Relaxed structures: PtAu5Cu6

Films of PtAu5Cu6 with (001) faces were cut to different thicknesses. Each has the bulk's composition, and bare surfaces. Indices refer to the conventional cell of the ordered crystal (Immm). On the tetragonal axes of the simpler crystal in which Pt and Au aren't told apart, (001) is of the type {110}. The in-plane lattice was held at the bulk's, and all atoms relaxed.

The (001) surface of PtAu5Cu6 (Immm), 5.9 Å film, relaxed in r2SCAN:
12
Lattice="7.235 0 0 0 3.9745 0 0 0 16.929" pbc="T T F"
Au 0 0 6.44
Au 3.618 0 6.489
Cu 1.83 1.987 6.586
Cu 5.405 1.987 6.586
Cu 1.827 0 8.465
Cu 5.408 0 8.465
Au 0 1.987 8.465
Pt 3.618 1.987 8.465
Cu 1.83 1.987 10.344
Cu 5.405 1.987 10.344
Au 3.618 0 10.44
Au 0 0 10.489

The (001) surface of PtAu5Cu6 (Immm), 5.9 Å film, relaxed in PBEsol:
12
Lattice="7.1992 0 0 0 3.9432 0 0 0 16.929" pbc="T T F"
Au 0 0 6.467
Au 3.6 0 6.511
Cu 1.819 1.972 6.592
Cu 5.38 1.972 6.592
Cu 1.814 0 8.465
Cu 5.385 0 8.465
Au 0 1.972 8.465
Pt 3.6 1.972 8.465
Cu 1.819 1.972 10.337
Cu 5.38 1.972 10.337
Au 3.6 0 10.418
Au 0 0 10.462

The (001) surface of PtAu5Cu6 (Immm), 11.8 Å film, relaxed in r2SCAN:
24
Lattice="7.235 0 0 0 3.9745 0 0 0 22.8238" pbc="T T F"
Au 0 0 6.415
Au 3.618 0 6.449
Cu 1.828 1.987 6.548
Cu 5.407 1.987 6.548
Cu 1.83 0 8.402
Cu 5.405 0 8.402
Au 0 1.987 8.432
Pt 3.618 1.987 8.425
Au 0 0 10.427
Au 3.618 0 10.402
Cu 1.824 1.987 10.382
Cu 5.411 1.987 10.382
Cu 1.793 0 12.442
Cu 5.442 0 12.442
Au 0 1.987 12.422
Au 3.618 1.987 12.396
Pt 0 0 14.399
Au 3.618 0 14.392
Cu 1.788 1.987 14.422
Cu 5.447 1.987 14.422
Cu 1.79 0 16.276
Cu 5.445 0 16.276
Au 0 1.987 16.375
Au 3.618 1.987 16.409

The (001) surface of PtAu5Cu6 (Immm), 11.8 Å film, relaxed in PBEsol:
24
Lattice="7.1992 0 0 0 3.9432 0 0 0 22.8238" pbc="T T F"
Au 0 0 6.461
Au 3.6 0 6.493
Cu 1.817 1.972 6.579
Cu 5.382 1.972 6.579
Cu 1.817 0 8.429
Cu 5.382 0 8.429
Pt 3.6 1.972 8.449
Au 0 1.972 8.457
Au 0 0 10.434
Au 3.6 0 10.409
Cu 1.814 1.972 10.397
Cu 5.385 1.972 10.397
Cu 1.786 0 12.426
Cu 5.413 0 12.426
Au 0 1.972 12.415
Au 3.6 1.972 12.39
Pt 0 0 14.375
Au 3.6 0 14.367
Cu 1.782 1.972 14.395
Cu 5.417 1.972 14.395
Cu 1.783 0 16.245
Cu 5.417 0 16.245
Au 0 1.972 16.331
Au 3.6 1.972 16.363

The (001) surface of PtAu5Cu6 (Immm), 17.7 Å film, relaxed in r2SCAN:
36
Lattice="7.235 0 0 0 3.9745 0 0 0 28.7187" pbc="T T F"
Au 0 0 6.365
Au 3.618 0 6.405
Cu 1.83 1.987 6.498
Cu 5.405 1.987 6.498
Cu 1.831 0 8.355
Cu 5.404 0 8.355
Au 0 1.987 8.38
Pt 3.618 1.987 8.381
Cu 1.823 1.987 10.333
Cu 5.412 1.987 10.333
Au 0 0 10.376
Au 3.618 0 10.363
Cu 1.794 0 12.391
Cu 5.441 0 12.391
Au 0 1.987 12.376
Au 3.618 1.987 12.361
Pt 0 0 14.359
Au 3.618 0 14.359
Cu 1.781 1.987 14.359
Cu 5.454 1.987 14.359
Cu 1.794 0 16.327
Cu 5.441 0 16.327
Au 0 1.987 16.343
Au 3.618 1.987 16.358
Au 0 0 18.343
Au 3.618 0 18.356
Cu 1.823 1.987 18.386
Cu 5.412 1.987 18.386
Au 0 1.987 20.338
Pt 3.618 1.987 20.337
Cu 1.831 0 20.364
Cu 5.404 0 20.364
Cu 1.83 1.987 22.22
Cu 5.405 1.987 22.22
Au 3.618 0 22.314
Au 0 0 22.353

The (001) surface of PtAu5Cu6 (Immm), 17.7 Å film, relaxed in PBEsol:
36
Lattice="7.1992 0 0 0 3.9432 0 0 0 28.7187" pbc="T T F"
Au 0 0 6.438
Au 3.6 0 6.473
Cu 1.819 1.972 6.558
Cu 5.38 1.972 6.558
Cu 1.819 0 8.409
Cu 5.38 0 8.409
Au 0 1.972 8.431
Pt 3.6 1.972 8.431
Au 0 0 10.408
Au 3.6 0 10.396
Cu 1.812 1.972 10.372
Cu 5.387 1.972 10.372
Cu 1.786 0 12.403
Cu 5.413 0 12.403
Au 0 1.972 12.391
Au 3.6 1.972 12.378
Pt 0 0 14.359
Au 3.6 0 14.359
Cu 1.775 1.972 14.359
Cu 5.424 1.972 14.359
Cu 1.786 0 16.316
Cu 5.413 0 16.316
Au 0 1.972 16.328
Au 3.6 1.972 16.341
Au 0 0 18.311
Au 3.6 0 18.323
Cu 1.812 1.972 18.346
Cu 5.387 1.972 18.346
Cu 1.819 0 20.31
Cu 5.38 0 20.31
Au 0 1.972 20.288
Pt 3.6 1.972 20.288
Au 3.6 0 22.246
Cu 1.819 1.972 22.161
Cu 5.38 1.972 22.161
Au 0 0 22.28
